Relaxed structures: MgZnO2

Biaxial strain was applied to MgZnO2 in the (0001) plane. Positive strain is tensile. Indices refer to the conventional cell of the ordered crystal (R3m). On the cubic axes of the simpler crystal in which Mg and Zn aren't told apart, (0001) is of the type {111}. The atoms and the rest of the lattice relaxed, so that the only stress is the imposed one.

MgZnO2 (R3m), relaxed in PBEsol (VASP):
{"group": "R3m", "cell": {"a": 3.234, "c": 15.708}, "sites": [["Mg", "3a", 0, 0, 0.0015], ["O", "3a", 0, 0, 0.3738], ["O", "3a", 0, 0, 0.8756], ["Zn", "3a", 0, 0, 0.4992]]}

MgZnO2 (R3m), relaxed in LDA (Quantum ESPRESSO):
{"group": "R3m", "cell": {"a": 3.194, "c": 15.502}, "sites": [["Mg", "3a", 0, 0, 0.9986], ["O", "3a", 0, 0, 0.1246], ["O", "3a", 0, 0, 0.6261], ["Zn", "3a", 0, 0, 0.5006]]}

MgZnO2 (R3m), -2% biaxial strain in the (0001) plane, relaxed in PBEsol (VASP):
{"group": "R3m", "cell": {"a": 3.17, "c": 15.946}, "sites": [["Mg", "3a", 0, 0, 0.0003], ["O", "3a", 0, 0, 0.3749], ["O", "3a", 0, 0, 0.877], ["Zn", "3a", 0, 0, 0.4978]]}

MgZnO2 (R3m), -2% biaxial strain in the (0001) plane, relaxed in LDA (Quantum ESPRESSO):
{"group": "R3m", "cell": {"a": 3.13, "c": 15.754}, "sites": [["Mg", "3a", 0, 0, 0.9998], ["O", "3a", 0, 0, 0.1232], ["O", "3a", 0, 0, 0.6249], ["Zn", "3a", 0, 0, 0.5021]]}

MgZnO2 (R3m), -1% biaxial strain in the (0001) plane, relaxed in PBEsol (VASP):
{"group": "R3m", "cell": {"a": 3.202, "c": 15.826}, "sites": [["Mg", "3a", 0, 0, 0.9991], ["O", "3a", 0, 0, 0.1237], ["O", "3a", 0, 0, 0.6257], ["Zn", "3a", 0, 0, 0.5015]]}

MgZnO2 (R3m), -1% biaxial strain in the (0001) plane, relaxed in LDA (Quantum ESPRESSO):
{"group": "R3m", "cell": {"a": 3.162, "c": 15.626}, "sites": [["Mg", "3a", 0, 0, 0.9992], ["O", "3a", 0, 0, 0.1239], ["O", "3a", 0, 0, 0.6255], ["Zn", "3a", 0, 0, 0.5014]]}

MgZnO2 (R3m), +1% biaxial strain in the (0001) plane, relaxed in PBEsol (VASP):
{"group": "R3m", "cell": {"a": 3.267, "c": 15.591}, "sites": [["Mg", "3a", 0, 0, 0.998], ["O", "3a", 0, 0, 0.1251], ["O", "3a", 0, 0, 0.6268], ["Zn", "3a", 0, 0, 0.5001]]}

MgZnO2 (R3m), +1% biaxial strain in the (0001) plane, relaxed in LDA (Quantum ESPRESSO):
{"group": "R3m", "cell": {"a": 3.226, "c": 15.38}, "sites": [["Mg", "3a", 0, 0, 0.002], ["O", "3a", 0, 0, 0.3733], ["O", "3a", 0, 0, 0.8746], ["Zn", "3a", 0, 0, 0.5001]]}

MgZnO2 (R3m), +2% biaxial strain in the (0001) plane, relaxed in PBEsol (VASP):
{"group": "R3m", "cell": {"a": 3.299, "c": 15.475}, "sites": [["Mg", "3a", 0, 0, 0.9975], ["O", "3a", 0, 0, 0.1257], ["O", "3a", 0, 0, 0.6273], ["Zn", "3a", 0, 0, 0.4995]]}

MgZnO2 (R3m), +2% biaxial strain in the (0001) plane, relaxed in LDA (Quantum ESPRESSO):
{"group": "R3m", "cell": {"a": 3.258, "c": 15.255}, "sites": [["Mg", "3a", 0, 0, 0.0025], ["O", "3a", 0, 0, 0.3728], ["O", "3a", 0, 0, 0.874], ["Zn", "3a", 0, 0, 0.5007]]}

MgZnO2 (R3m), +2% biaxial strain in the (0001) plane, other dimensions held, relaxed in PBEsol (VASP):
{"group": "R3m", "cell": {"a": 3.299, "c": 15.708}, "sites": [["Mg", "3a", 0, 0, 0.998], ["O", "3a", 0, 0, 0.1252], ["O", "3a", 0, 0, 0.6267], ["Zn", "3a", 0, 0, 0.5001]]}

MgZnO2 (R3m), +2% biaxial strain in the (0001) plane, other dimensions held, relaxed in LDA (Quantum ESPRESSO):
{"group": "R3m", "cell": {"a": 3.258, "c": 15.503}, "sites": [["Mg", "3a", 0, 0, 0.002], ["O", "3a", 0, 0, 0.3735], ["O", "3a", 0, 0, 0.8745], ["Zn", "3a", 0, 0, 0.5]]}
